Relaxed structures from a DFT study of interstitial Ti in Ga2O3 (C2/m)

They can include metastable forms and reference structures, such as a clean host or a free molecule. Learned potentials proposed many of the starting structures, and made any amorphous part.

A periodic cell (Ga32O48Ti, charge +4), relaxed in r2SCAN:
81
Lattice="7.5168 1.5199 -5.6385 -6.1282 7.5993 -0.0024 4.7396 7.5993 5.6432" pbc="T T T"
O 3.415 6.124 -5.277
Ga 1.481 8.977 -5.186
Ga 5.207 6.183 -4.451
Ga 5.225 3.054 -4.431
O 7.268 3.071 -4.276
O 0.974 7.574 -4.155
Ga 2.061 6.114 -3.975
O 4.907 1.518 -3.352
O 4.899 4.601 -3.372
O 4.9 7.713 -3.379
Ti 2.924 10.64 -3.363
O 2.561 3.03 -2.157
O 2.551 6.093 -2.213
O 2.583 9.271 -2.25
O 2.603 12.018 -2.235
O 8.826 7.623 -2.138
Ga 5.496 7.626 -1.651
Ga 5.484 4.582 -1.632
Ga -0.659 6.005 -1.569
Ga -0.671 9.086 -1.598
Ga 5.512 10.67 -1.555
O 6.479 6.099 -1.334
O 0.31 7.553 -1.323
O 6.487 9.147 -1.328
O 0.286 10.634 -1.346
O 6.461 12.207 -1.335
O 0.248 4.359 -1.205
Ga 2.26 1.509 -1.05
Ga 2.29 4.588 -1.098
Ga 8.375 6.075 -1.054
Ga 2.212 7.609 -1.088
Ga 8.362 9.114 -0.959
Ga 2.104 10.65 -0.806
O 4.098 7.591 -0.414
O 4.114 4.521 -0.335
O -2.039 6.118 -0.299
O -2.006 9.112 -0.258
O 4.107 10.642 -0.349
O 4.086 13.645 -0.321
O -1.883 3.058 -0.233
O 10.379 9.131 -0.241
O 2.033 5.982 0.329
O 2.026 9.082 0.321
O 8.187 7.621 0.407
O -4.184 7.752 0.437
O 8.182 10.657 0.398
O 2.021 12.194 0.37
O 1.962 2.879 0.468
Ga 0.122 3.263 0.515
Ga 3.968 9.095 0.915
Ga 3.932 6.038 0.995
Ga 3.95 12.161 1.033
Ga -2.089 7.589 1.05
Ga -2.116 10.679 1.057
Ga 3.82 15.114 1.221
O 5.818 9.117 1.43
O 5.831 12.156 1.444
O -0.399 4.657 1.527
O 5.816 6.074 1.458
O -0.231 7.603 1.504
O -0.236 10.596 1.457
Ga 0.786 6.059 1.727
Ga 6.816 7.597 1.686
Ga 6.818 10.637 1.706
Ga 0.708 12.159 1.716
Ga 0.806 9.097 1.757
O 3.448 7.589 2.043
O 3.462 10.595 2.074
O 3.625 4.562 2.241
O -2.618 9.137 2.284
O 3.546 13.573 2.316
O 1.367 9.126 3.534
O 1.233 12.127 3.484
O 1.189 15.197 3.465
Ga 3.817 7.62 3.758
Ga 3.831 10.536 3.793
Ga -2.084 12.203 4.024
O 4.923 9.07 4.305
O -1.141 13.828 4.411
Ga 0.902 13.663 4.554
Ga 0.82 10.648 4.671

A periodic cell (Ga32O48Ti, charge +2), relaxed in r2SCAN:
81
Lattice="7.5168 1.5199 -5.6385 -6.1282 7.5993 -0.0024 4.7396 7.5993 5.6432" pbc="T T T"
O 3.392 6.097 -5.275
Ga 5.28 3.061 -4.641
Ga 5.309 6.08 -4.566
O 7.163 3.032 -4.263
O 1.044 7.567 -4.26
Ga 2.024 9.104 -4.085
Ga 8.128 4.574 -4.008
Ga 2.023 6.037 -4.015
O 4.824 1.492 -3.576
O 4.979 4.54 -3.4
O 4.917 7.575 -3.418
O 2.637 9.103 -2.373
O 2.531 6.045 -2.253
O 2.543 12.156 -2.253
O 8.652 7.62 -2.198
O 2.603 3.026 -2.143
Ga -0.948 9.092 -1.863
Ga 5.52 7.549 -1.697
Ga 5.505 10.657 -1.731
Ga 5.405 4.495 -1.621
Ga -0.727 6.115 -1.643
O 0.275 4.58 -1.422
O 6.421 9.114 -1.35
O 6.42 12.201 -1.404
O 6.43 6.003 -1.349
O 0.234 7.709 -1.316
O 0.239 10.492 -1.301
Ga 2.282 7.591 -1.226
Ga 2.306 10.613 -1.222
Ga 8.324 6.056 -1.074
Ga 2.153 1.518 -1.021
Ga 2.169 4.574 -1.04
Ga 8.297 9.07 -0.935
O 4.161 7.561 -0.4
O 4.155 10.651 -0.401
O 4.07 13.642 -0.371
O -2.021 3.101 -0.302
O 4.038 4.588 -0.348
O -2.068 6.078 -0.347
O -2.001 9.127 -0.314
O 10.236 9.06 -0.337
O 2.141 9.09 0.038
O 1.969 3.041 0.346
O 2.008 6.141 0.311
O 8.141 7.537 0.339
O -4.125 7.606 0.3
O 2.012 12.09 0.343
O 8.13 10.677 0.449
Ti 0.194 9.165 0.479
Ga 4.172 9.107 0.785
Ga 3.884 6.103 1.006
Ga 3.868 12.15 1.031
Ga 3.913 15.144 0.986
Ga -2.312 7.563 1.083
Ga -2.361 10.719 1.098
O -0.462 10.724 1.332
O -0.301 4.611 1.373
O 5.78 6.106 1.431
O -0.382 7.606 1.362
O 5.901 9.099 1.429
O 5.761 12.102 1.403
Ga 0.703 6.13 1.661
Ga 6.879 7.56 1.699
Ga 6.846 10.647 1.748
Ga 0.654 12.154 1.655
O 3.445 4.651 2.219
O 3.418 7.774 2.162
O -2.628 9.135 2.187
Ga 1.916 9.233 2.164
O 3.459 10.497 2.19
O 3.545 13.665 2.214
O 1.174 12.134 3.422
O 1.25 15.222 3.454
O 1.291 9.122 3.811
Ga 4.006 7.61 3.962
Ga 4.018 10.664 4.009
Ga -2.111 12.189 3.961
O 5.004 9.13 4.242
O -1.098 13.709 4.218
Ga 0.822 13.672 4.562
Ga 0.764 10.695 4.705

A periodic cell (Ga32O48Ti, charge +3, atomic moments summing to 0.9 μB), relaxed in r2SCAN:
81
Lattice="7.5168 1.5199 -5.6385 -6.1282 7.5993 -0.0024 4.7396 7.5993 5.6432" pbc="T T T"
O 3.391 6.071 -5.293
Ga 5.304 3.055 -4.707
Ga 5.275 6.053 -4.59
O 7.17 3.015 -4.255
O 1.049 7.585 -4.261
Ga 8.139 4.552 -3.991
Ga 2.035 6.052 -4.009
Ga 2.045 9.103 -3.994
O 4.795 1.498 -3.648
O 4.936 4.509 -3.447
O 4.871 7.542 -3.408
O 2.532 6.078 -2.233
O 8.621 7.608 -2.228
O 2.557 9.114 -2.224
O 2.533 12.146 -2.231
O 2.682 3.037 -2.143
Ga -1.01 9.104 -1.931
Ga 5.372 4.491 -1.661
Ga -0.739 6.117 -1.654
Ga 5.468 7.525 -1.692
Ga 5.497 10.655 -1.736
O 0.304 4.607 -1.413
O 6.401 5.99 -1.358
O 6.393 12.201 -1.382
O 0.187 7.732 -1.317
O 6.351 9.091 -1.285
O 0.186 10.487 -1.316
Ga 8.307 6.064 -1.084
Ga 2.218 7.581 -1.134
Ga 2.236 10.651 -1.122
Ga 2.182 1.527 -0.997
Ga 2.199 4.582 -1.042
Ga 8.27 9.078 -1.016
O 4.118 7.602 -0.364
O 10.21 9.113 -0.434
O 4.133 10.641 -0.38
O 4.073 13.65 -0.377
O 4.051 4.606 -0.332
O -2.061 6.056 -0.335
O -2.005 9.13 -0.317
O 2.004 6.164 0.334
O 8.159 7.537 0.305
O -4.131 7.603 0.346
O 2.001 9.126 0.296
O 8.149 10.668 0.317
O 1.983 3.058 0.357
Ti 0.005 9.14 0.417
O 2.016 12.091 0.351
Ga 4.355 9.132 0.769
Ga 3.925 15.149 0.946
Ga 3.903 6.108 1.013
Ga 3.9 12.166 1.021
Ga -2.335 7.528 1.115
Ga -2.354 10.741 1.128
O -0.336 4.559 1.349
O 5.8 6.152 1.434
O -0.406 7.573 1.383
O -0.427 10.715 1.369
O 5.795 12.094 1.424
O 6.008 9.12 1.506
Ga 0.65 6.082 1.638
Ga 0.642 12.185 1.646
Ga 6.967 7.56 1.721
Ga 6.961 10.684 1.729
O 3.461 4.674 2.229
O 3.512 7.777 2.194
O -2.633 9.133 2.186
Ga 2.161 9.134 2.159
O 3.511 10.49 2.204
O 3.551 13.67 2.2
O 1.182 12.147 3.403
O 1.021 9.114 3.491
O 1.308 15.222 3.487
Ga 4.099 7.614 4.002
Ga 4.083 10.683 4.019
Ga -2.105 12.197 3.97
O -1.065 13.697 4.235
O 5.058 9.148 4.264
Ga 0.761 10.682 4.613
Ga 0.842 13.662 4.58
O 2.694 10.64 5.245

A periodic cell (Ga64O96Ti, charge +4), relaxed in r2SCAN:
161
Lattice="0 -12.1589 0 10.8679 0 5.6456 -2.7772 -6.0795 11.2817" pbc="T T T"
Ga 0.1 -12.325 0.448
Ga 0.114 -8.911 0.485
O -0.244 -10.626 1.33
O -0.284 -4.548 1.403
Ga 0.72 -6.073 1.686
Ga 0.709 -3.012 1.679
O 3.571 -7.626 2.177
O 3.535 -4.556 2.206
O 3.57 -1.485 2.178
Ti 1.536 -10.639 2.256
O 3.498 -10.638 2.262
O 1.212 -12.003 3.385
O 1.212 -9.271 3.384
O 1.223 -6.089 3.44
O 1.215 -3.014 3.433
Ga 4.03 -7.59 3.958
Ga 4.053 -4.556 3.978
Ga 4.031 -1.524 3.958
Ga 4.069 -10.637 4.099
O 5.05 -12.159 4.23
O 5.048 -9.114 4.23
O 5.05 -6.087 4.234
O 5.052 -3.025 4.234
O -1.053 -4.556 4.279
Ga 0.833 -13.673 4.57
Ga 6.923 -12.162 4.607
Ga 6.922 -9.104 4.602
Ga 0.834 -7.589 4.576
Ga 6.955 -6.062 4.563
Ga 0.852 -4.552 4.587
Ga 6.955 -3.049 4.569
Ga 0.712 -10.634 4.836
O 2.688 -13.631 5.253
O 2.678 -10.637 5.324
O 2.688 -7.64 5.254
O 8.822 -6.083 5.306
O 2.717 -4.552 5.288
O 8.821 -3.036 5.308
O 9.009 -12.142 5.353
O 9.012 -9.133 5.362
O 0.617 -12.183 5.999
O 6.779 -10.633 5.976
O 0.616 -9.088 6.001
O 6.771 -7.633 5.982
O 0.66 -6.078 5.986
O 6.771 -4.557 5.96
O 0.658 -3.032 5.983
O 6.772 -1.479 5.984
Ga 2.533 -12.162 6.708
Ga 2.532 -9.111 6.71
Ga 2.527 -6.067 6.688
Ga 8.669 -4.553 6.683
Ga 2.529 -3.042 6.685
Ga 8.562 -10.628 6.778
Ga 8.551 -7.509 6.777
Ga 8.553 -1.595 6.779
O 4.441 -12.144 6.98
O -1.693 -10.64 6.979
O 4.439 -9.126 6.981
O 4.429 -6.08 6.984
O -1.706 -4.563 7.05
O 4.432 -3.031 6.985
O -1.709 -13.711 7.056
O -1.713 -7.569 7.054
O 10.456 -7.518 7.132
O 10.458 -1.563 7.113
Ga -0.673 -15.213 7.276
Ga 5.413 -13.671 7.295
Ga -0.739 -12.173 7.292
Ga 5.424 -10.634 7.325
Ga -0.742 -9.106 7.295
Ga 5.411 -7.597 7.291
Ga -0.674 -6.072 7.277
Ga 5.435 -4.556 7.266
O 2.156 -13.678 7.837
O 2.131 -10.638 7.844
O 2.159 -7.595 7.837
O 8.268 -12.159 7.859
O 8.269 -9.101 7.861
O 8.226 -6.016 7.881
O 2.148 -4.555 7.858
O 8.231 -3.089 7.881
O 5.873 -4.557 9.041
O -0.234 -15.205 9.08
O 5.901 -13.661 9.059
O -0.259 -12.146 9.059
O 5.925 -10.638 9.08
O -0.259 -9.135 9.061
O 5.896 -7.614 9.055
O -0.222 -6.086 9.076
Ga 2.674 -13.672 9.597
Ga 8.778 -12.162 9.627
Ga 2.613 -10.641 9.618
Ga 8.783 -9.107 9.628
Ga 2.672 -7.607 9.598
Ga 8.827 -6.071 9.607
Ga 2.673 -4.56 9.616
Ga 8.827 -3.04 9.61
O 3.632 -15.192 9.924
O 9.807 -13.661 9.905
O 3.631 -12.143 9.9
O 9.771 -10.636 9.879
O 3.628 -9.137 9.902
O 9.81 -7.607 9.909
O 3.63 -6.087 9.927
Ga -0.524 -16.727 10.188
Ga 5.548 -15.195 10.186
Ga -0.5 -13.649 10.162
Ga 5.542 -12.152 10.233
Ga 5.54 -9.123 10.23
Ga -0.504 -7.633 10.168
Ga 5.546 -6.082 10.181
Ga -0.598 -10.64 10.252
O 7.46 -15.186 10.868
O 1.306 -13.714 10.906
O 7.448 -12.155 10.932
O 1.275 -10.639 10.933
O 7.448 -9.125 10.927
O 1.309 -7.565 10.911
O 7.457 -6.092 10.861
O 1.33 -16.72 10.979
O 5.382 -13.661 11.607
O -0.763 -12.22 11.614
O 5.398 -10.64 11.649
O -0.763 -9.059 11.614
O 5.378 -7.62 11.6
O 5.386 -4.557 11.561
O -0.829 -15.362 11.708
O -0.831 -5.929 11.695
Ga 7.302 -4.561 12.143
Ga 7.272 -7.63 12.236
Ga 1.238 -15.156 12.286
Ga 7.273 -13.657 12.25
Ga 1.137 -12.151 12.342
Ga 1.138 -9.118 12.344
Ga 1.243 -6.118 12.286
Ga 7.256 -10.644 12.362
O 3.095 -15.222 12.718
O 3.047 -12.172 12.659
O 3.049 -9.096 12.664
O 3.097 -6.05 12.722
Ga 4.084 -13.672 12.947
Ga 4.032 -10.633 12.925
Ga 4.09 -7.597 12.95
Ga 4.158 -16.715 12.956
O 6.82 -15.222 13.321
O 6.803 -6.065 13.302
O 6.971 -12.201 13.52
O 6.968 -9.085 13.516
O 4.601 -13.702 14.728
O 4.552 -10.634 14.688
O 4.612 -7.564 14.732
O 4.673 -16.713 14.759
Ga 7.221 -15.276 15.028
Ga 7.201 -6.056 15.007
Ga 7.387 -12.196 15.301
Ga 7.385 -9.108 15.3
O 8.294 -16.752 15.546
O 8.371 -10.65 15.574
O 8.339 -13.848 15.692
O 8.332 -7.456 15.678

A periodic cell (Ga64O96Ti, charge +2), relaxed in r2SCAN:
161
Lattice="0 -12.1589 0 10.8679 0 5.6456 -2.7772 -6.0795 11.2817" pbc="T T T"
O -0.313 -10.639 1.381
O -0.276 -7.584 1.378
O -0.28 -4.557 1.373
O -0.277 -1.53 1.377
Ga 0.676 -12.155 1.682
Ga 0.67 -9.122 1.688
Ga 0.73 -6.071 1.653
Ga 0.73 -3.043 1.652
O 3.521 -10.634 2.214
O 3.498 -7.543 2.231
O 3.564 -4.548 2.185
O 3.525 -1.547 2.228
O 1.192 -12.15 3.442
O 1.193 -9.133 3.444
O 1.176 -6.082 3.43
O 1.179 -3.035 3.429
Ga 4.064 -4.554 3.944
Ga 4.034 -10.635 3.986
Ga 4.046 -7.586 3.983
Ga 4.05 -1.522 3.986
O 5.032 -12.155 4.274
O 5.029 -9.112 4.263
O 5.056 -6.074 4.264
O 5.056 -3.036 4.268
Ga 0.834 -13.667 4.583
Ga 0.823 -10.643 4.61
Ga 0.836 -7.613 4.582
Ga 6.974 -6.076 4.561
Ga 0.847 -4.559 4.575
Ga 6.973 -3.04 4.564
Ga 6.905 -12.199 4.73
Ga 6.896 -9.083 4.742
O 2.728 -4.558 5.247
O 2.714 -13.666 5.292
O 2.698 -10.641 5.305
O 2.713 -7.613 5.289
O 8.844 -6.084 5.278
O 8.845 -3.031 5.277
O 8.852 -12.197 5.353
O 8.858 -9.082 5.359
O 6.807 -4.559 5.936
O 0.642 -12.171 6.013
O 0.642 -9.112 6.013
O 6.774 -7.575 6.012
O 0.664 -6.103 5.967
O 0.661 -3.018 5.969
O 6.772 -1.545 6.012
O 6.755 -10.63 6.14
Ga 2.55 -6.109 6.615
Ga 2.548 -3.014 6.619
Ga 2.517 -12.161 6.714
Ga 8.641 -10.638 6.74
Ga 2.516 -9.126 6.713
Ga 8.689 -7.596 6.703
Ga 8.685 -4.557 6.659
Ga 8.688 -1.523 6.7
O 4.419 -12.161 7.036
O -1.714 -10.633 7.013
O 4.419 -9.123 7.028
O 4.43 -6.079 7.023
O 4.429 -3.046 7.03
O -1.714 -13.716 7.052
O -1.713 -7.555 7.056
O -1.576 -4.561 7.057
Ga 5.451 -4.562 7.183
Ga -0.605 -15.171 7.327
Ga 5.418 -13.674 7.284
Ga -0.721 -12.161 7.292
Ga -0.718 -9.107 7.294
Ga 5.416 -7.611 7.28
Ga -0.597 -6.104 7.327
Ga 5.396 -10.642 7.376
O 2.08 -4.563 7.701
O 8.324 -6.072 7.827
O 8.319 -3.046 7.829
O 2.199 -13.72 7.873
O 8.302 -12.179 7.876
O 2.175 -10.645 7.869
O 8.306 -9.099 7.879
O 2.197 -7.566 7.867
O 6.017 -4.568 8.916
O 5.905 -7.633 9.05
O -0.157 -15.214 9.106
O 5.903 -13.665 9.057
O -0.217 -12.156 9.056
O 5.893 -10.648 9.131
O -0.214 -9.106 9.059
O -0.146 -6.059 9.104
Ga 2.453 -4.578 9.422
Ga 8.774 -12.154 9.639
Ga 2.665 -10.65 9.632
Ga 8.78 -9.13 9.641
Ga 2.657 -7.572 9.647
Ga 8.884 -6.103 9.558
Ga 8.877 -3.023 9.562
Ga 2.652 -13.725 9.655
O 9.799 -13.654 9.926
O 3.642 -12.194 9.933
O 9.778 -10.644 9.933
O 3.644 -9.104 9.924
O 9.804 -7.631 9.926
O 9.8 -4.561 9.938
O 3.617 -15.333 9.996
O 3.618 -5.968 9.982
Ga 5.671 -15.218 10.068
Ga 5.656 -6.086 10.067
Ga -0.567 -13.66 10.221
Ga -0.562 -10.631 10.213
Ga -0.568 -7.603 10.227
Ga -0.598 -16.717 10.264
Ga 5.541 -12.169 10.27
Ga 5.543 -9.126 10.265
O 7.527 -15.187 10.891
O 1.294 -13.672 10.936
O 7.43 -12.176 10.941
O 1.322 -10.633 10.922
O 7.433 -9.109 10.939
O 1.308 -7.589 10.939
O 7.534 -6.114 10.883
O 1.371 -16.719 10.962
O 5.52 -4.583 11.325
O -0.781 -15.203 11.632
O 5.387 -13.747 11.639
O -0.74 -12.149 11.608
O -0.737 -9.11 11.611
O 5.389 -7.541 11.624
O -0.771 -6.067 11.632
O 5.378 -10.64 11.656
Ti 3.591 -16.685 11.796
Ga 7.554 -4.578 12.078
Ga 7.26 -13.667 12.312
Ga 1.146 -12.14 12.313
Ga 7.25 -10.635 12.345
Ga 1.152 -9.115 12.313
Ga 7.261 -7.601 12.299
Ga 1.017 -15.139 12.393
Ga 1.046 -6.116 12.381
O 2.932 -15.135 12.626
O 2.986 -6.084 12.639
O 3.054 -12.162 12.67
O 3.06 -9.088 12.664
Ga 4.031 -10.626 12.943
Ga 4.042 -13.69 12.964
Ga 4.06 -7.565 12.959
Ga 5.308 -16.623 13.479
O 6.832 -15.339 13.489
O 6.899 -12.179 13.49
O 6.898 -9.083 13.487
O 6.799 -5.902 13.47
O 4.536 -13.725 14.73
O 4.556 -10.636 14.693
O 4.536 -7.555 14.729
O 4.629 -16.719 15.111
Ga 7.389 -15.189 15.321
Ga 7.399 -12.149 15.259
Ga 7.399 -9.105 15.256
Ga 7.363 -6.071 15.292
O 8.38 -16.718 15.531
O 8.395 -13.683 15.506
O 8.393 -10.628 15.528
O 8.39 -7.569 15.498

A periodic cell (Ga64O96Ti, charge +3, atomic moments summing to 0.9 μB), relaxed in r2SCAN:
161
Lattice="0 -12.1589 0 10.8679 0 5.6456 -2.7772 -6.0795 11.2817" pbc="T T T"
O -0.319 -10.641 1.352
O -0.303 -7.599 1.351
O -0.304 -4.562 1.371
O -0.301 -1.524 1.351
Ga 0.705 -6.081 1.638
Ga 0.706 -3.043 1.638
Ga 0.664 -12.157 1.681
Ga 0.663 -9.124 1.683
O 3.527 -10.636 2.207
O 3.496 -7.53 2.242
O 3.558 -4.556 2.189
O 3.5 -1.582 2.24
O 1.182 -12.149 3.436
O 1.181 -9.133 3.437
O 1.135 -6.085 3.419
O 1.135 -3.039 3.419
Ga 4.073 -4.557 3.942
Ga 4.024 -10.638 3.985
Ga 4.046 -7.581 3.99
Ga 4.048 -1.533 3.989
O 5.017 -12.162 4.263
O 5.016 -9.112 4.26
O 5.058 -6.075 4.273
O 5.058 -3.039 4.275
Ga 0.824 -13.667 4.576
Ga 0.813 -10.642 4.611
Ga 0.822 -7.615 4.578
Ga 6.965 -6.075 4.572
Ga 0.831 -4.562 4.568
Ga 6.966 -3.039 4.573
Ga 6.898 -12.185 4.651
Ga 6.894 -9.088 4.652
O 2.727 -4.561 5.23
O 2.712 -13.668 5.286
O 8.827 -12.152 5.277
O 2.695 -10.64 5.303
O 8.826 -9.125 5.279
O 2.712 -7.613 5.287
O 8.84 -6.09 5.27
O 8.841 -3.025 5.269
O 0.67 -3.011 5.949
O 0.638 -12.17 6.004
O 6.756 -10.64 6.016
O 0.639 -9.112 6.005
O 6.772 -7.59 5.99
O 0.67 -6.112 5.951
O 6.796 -4.559 5.975
O 6.772 -1.528 5.99
Ga 2.57 -6.11 6.587
Ga 2.57 -3.016 6.586
Ga 2.519 -12.159 6.708
Ga 8.638 -10.639 6.695
Ga 2.519 -9.127 6.709
Ga 8.662 -7.598 6.677
Ga 8.674 -4.56 6.653
Ga 8.664 -1.522 6.675
O 4.431 -12.168 7.023
O -1.714 -10.635 7.002
O 4.432 -9.12 7.022
O -1.695 -13.729 7.058
O -1.696 -7.545 7.059
O 4.441 -6.068 7.056
O -1.483 -4.558 7.126
O 4.441 -3.059 7.057
Ga -0.533 -15.147 7.35
Ga 5.429 -13.681 7.284
Ga -0.716 -12.16 7.289
Ga 5.416 -10.644 7.315
Ga -0.715 -9.112 7.29
Ga 5.428 -7.606 7.284
Ga 5.475 -4.564 7.277
Ga -0.534 -6.128 7.352
O 2.055 -4.564 7.658
O 8.287 -12.169 7.835
O 8.283 -9.111 7.837
O 8.291 -6.075 7.823
O 8.292 -3.046 7.823
O 2.194 -13.726 7.857
O 2.182 -10.643 7.865
O 2.196 -7.561 7.859
O -0.097 -15.209 9.13
O 5.902 -13.677 9.066
O -0.205 -12.159 9.051
O 5.908 -10.644 9.083
O -0.203 -9.113 9.053
O 5.901 -7.608 9.066
O -0.095 -6.063 9.131
O 5.936 -4.564 9.073
Ga 2.406 -4.573 9.371
Ga 8.86 -6.108 9.549
Ga 8.861 -3.018 9.547
Ga 2.638 -13.717 9.639
Ga 8.762 -12.15 9.605
Ga 2.668 -10.648 9.63
Ga 8.763 -9.135 9.605
Ga 2.642 -7.576 9.642
O 9.779 -13.65 9.915
O 3.646 -12.196 9.923
O 9.767 -10.643 9.905
O 3.647 -9.097 9.922
O 9.777 -7.635 9.915
O 3.58 -15.339 9.991
O 3.582 -5.953 9.991
O 9.753 -4.563 9.985
Ga 5.608 -15.179 10.163
Ga -0.549 -13.653 10.233
Ga 5.545 -12.154 10.236
Ga -0.561 -10.637 10.207
Ga 5.546 -9.131 10.234
Ga -0.549 -7.62 10.234
Ga 5.602 -6.106 10.163
Ga -0.578 -16.715 10.288
O 7.509 -15.204 10.904
O 7.429 -12.18 10.923
O 1.321 -10.639 10.917
O 7.428 -9.102 10.922
O 7.509 -6.081 10.906
O 1.379 -16.72 10.964
O 1.31 -13.67 10.954
O 1.311 -7.605 10.954
O -0.769 -15.201 11.642
O 5.395 -13.759 11.64
O -0.746 -12.152 11.608
O 5.385 -10.639 11.636
O -0.745 -9.123 11.61
O 5.393 -7.517 11.638
O -0.769 -6.074 11.641
O 5.391 -4.557 11.598
Ti 3.391 -16.71 11.725
Ga 7.73 -4.561 12.047
Ga 7.285 -13.657 12.297
Ga 1.144 -12.136 12.313
Ga 7.255 -10.636 12.329
Ga 1.146 -9.137 12.314
Ga 7.285 -7.617 12.291
Ga 1.024 -15.118 12.427
Ga 1.027 -6.153 12.423
O 2.967 -15.142 12.661
O 3.055 -12.152 12.661
O 3.056 -9.114 12.66
O 2.971 -6.121 12.663
Ga 4.05 -10.633 12.944
Ga 4.038 -13.669 12.953
Ga 4.038 -7.594 12.953
Ga 5.555 -16.711 13.465
O 6.891 -15.347 13.498
O 6.905 -12.185 13.475
O 6.903 -9.086 13.474
O 6.89 -5.924 13.497
O 4.546 -13.707 14.711
O 4.559 -10.636 14.704
O 4.542 -7.567 14.711
O 4.433 -16.715 14.812
Ga 7.395 -12.154 15.248
Ga 7.396 -9.117 15.246
Ga 7.438 -15.183 15.333
Ga 7.44 -6.086 15.332
O 8.419 -16.714 15.539
O 8.416 -13.672 15.506
O 8.391 -10.635 15.521
O 8.416 -7.598 15.505

A periodic cell (Ga64O96Ti, charge +4), relaxed in r2SCAN:
161
Lattice="0 -12.1589 0 10.8679 0 5.6456 -2.7772 -6.0795 11.2817" pbc="T T T"
O -0.287 -10.627 1.37
O -0.285 -1.542 1.37
Ga 0.697 -12.163 1.613
Ga 0.673 -9.091 1.646
Ga 0.674 -3.077 1.647
Ga 2.183 -6.076 2.14
O 3.555 -10.626 2.174
O 3.547 -7.432 2.185
O 3.548 -4.725 2.188
O 3.555 -1.538 2.177
O 1.223 -12.163 3.364
O 1.191 -9.068 3.396
O 1.191 -3.101 3.398
O 1.087 -6.084 3.501
Ga 4.072 -10.642 3.936
Ga 4.073 -1.517 3.938
Ga 4.103 -7.596 4.04
Ga 4.103 -4.562 4.042
O 5.061 -12.159 4.229
O 5.068 -9.118 4.198
O 5.102 -6.08 4.242
O 5.069 -3.042 4.199
O -1.054 -13.671 4.308
O -1.054 -10.653 4.311
Ga 0.874 -13.7 4.492
Ga 6.975 -12.161 4.546
Ga 0.877 -10.628 4.493
Ga 6.965 -9.139 4.595
Ga 0.776 -7.622 4.639
Ga 7.02 -6.081 4.583
Ga 0.772 -4.548 4.642
Ga 6.966 -3.023 4.592
O 2.738 -13.711 5.235
O 2.739 -10.615 5.234
O 8.854 -12.163 5.267
O 8.836 -9.105 5.324
O 2.7 -7.598 5.259
O 2.7 -4.57 5.261
O 8.838 -3.061 5.321
O 8.889 -6.078 5.384
O 0.784 -12.164 5.848
Ti 10.655 -6.08 5.857
O 6.792 -10.643 5.957
O 0.636 -9.152 5.974
O 6.749 -7.6 5.999
O 0.626 -6.085 5.995
O 6.743 -4.565 5.999
O 0.635 -3.019 5.974
O 6.793 -1.524 5.956
Ga 2.633 -12.165 6.587
Ga 8.678 -10.662 6.653
Ga 2.533 -9.129 6.651
Ga 2.504 -6.086 6.685
Ga 2.531 -3.042 6.653
Ga 8.681 -1.51 6.652
Ga 8.511 -7.669 6.808
Ga 8.503 -4.503 6.807
O 4.479 -12.166 7.003
O 4.433 -9.135 6.986
O -1.686 -7.632 7.003
O 10.524 -7.566 6.964
O 4.406 -6.086 6.988
O 10.528 -4.603 6.968
O -1.686 -4.543 7.002
O 4.431 -3.035 6.987
O -1.658 -13.574 7.147
Ga -0.403 -12.169 7.148
O -1.659 -10.762 7.151
Ga -0.691 -15.192 7.292
Ga 5.476 -13.697 7.265
Ga 5.474 -10.635 7.265
Ga -0.69 -9.142 7.292
Ga 5.396 -7.598 7.307
Ga -0.72 -6.087 7.285
Ga 5.391 -4.573 7.309
O 2.121 -13.645 7.786
O 8.324 -12.165 7.812
O 2.125 -10.685 7.786
O 2.146 -7.623 7.818
O 2.146 -4.55 7.82
O 8.278 -9.192 7.883
O 8.243 -6.086 7.885
O 8.279 -2.978 7.88
O 5.883 -13.697 9.047
O 5.879 -10.638 9.048
O -0.213 -15.193 9.071
O -0.411 -12.166 9.051
O -0.212 -9.138 9.071
O 5.918 -7.599 9.065
O -0.238 -6.086 9.053
O 5.917 -4.576 9.065
Ga 2.716 -13.707 9.51
Ga 2.719 -10.625 9.51
Ga 8.827 -12.161 9.564
Ga 8.804 -9.146 9.636
Ga 2.632 -7.594 9.586
Ga 8.776 -6.084 9.644
Ga 2.633 -4.58 9.588
Ga 8.804 -3.02 9.634
O 3.636 -15.227 9.889
O 3.616 -12.168 9.944
O 3.637 -9.105 9.89
O 9.769 -7.611 9.888
O 3.638 -6.087 9.891
O 9.768 -4.556 9.887
Ga -0.598 -16.739 10.199
Ga 5.553 -15.224 10.199
Ga 5.554 -12.168 10.173
Ga 5.555 -9.11 10.2
Ga -0.596 -7.592 10.201
Ga 5.558 -6.088 10.237
Ga -0.508 -13.754 10.259
Ga -0.499 -10.578 10.26
O 7.461 -12.165 10.832
O 1.292 -16.704 10.902
O 7.462 -15.198 10.917
O 1.365 -13.643 10.886
O 1.368 -10.695 10.888
O 7.461 -9.133 10.918
O 1.293 -7.627 10.903
O 7.438 -6.086 10.947
O 5.396 -13.705 11.571
O -0.918 -12.161 11.596
O 5.395 -10.627 11.572
O 5.386 -7.621 11.632
O -0.748 -6.084 11.591
O 5.386 -4.549 11.632
O -0.721 -15.134 11.654
O -0.718 -9.193 11.655
Ga 1.642 -12.17 12.084
Ga 7.264 -13.697 12.182
Ga 7.263 -10.637 12.182
Ga 1.171 -15.242 12.293
Ga 1.172 -9.085 12.301
Ga 7.264 -7.606 12.341
Ga 1.131 -6.083 12.299
Ga 7.264 -4.565 12.342
O 3.031 -6.081 12.632
O 3.049 -15.155 12.672
O 3.05 -9.168 12.673
O 3.299 -12.163 12.758
Ga 4.033 -16.721 12.921
Ga 4.033 -7.6 12.92
Ga 4.218 -13.746 12.991
Ga 4.216 -10.579 12.99
O 6.912 -12.167 13.342
O 6.96 -15.142 13.466
O 6.961 -9.19 13.465
O 6.939 -6.086 13.493
Ga 8.412 -12.163 14.331
O 4.553 -16.71 14.684
O 4.553 -7.61 14.682
O 4.618 -13.699 14.764
O 4.617 -10.623 14.763
Ga 7.334 -15.134 15.256
Ga 7.337 -9.197 15.253
Ga 7.424 -6.086 15.258
O 8.367 -16.664 15.545
O 8.369 -7.666 15.545
O 8.371 -13.559 15.62
O 8.373 -10.771 15.621
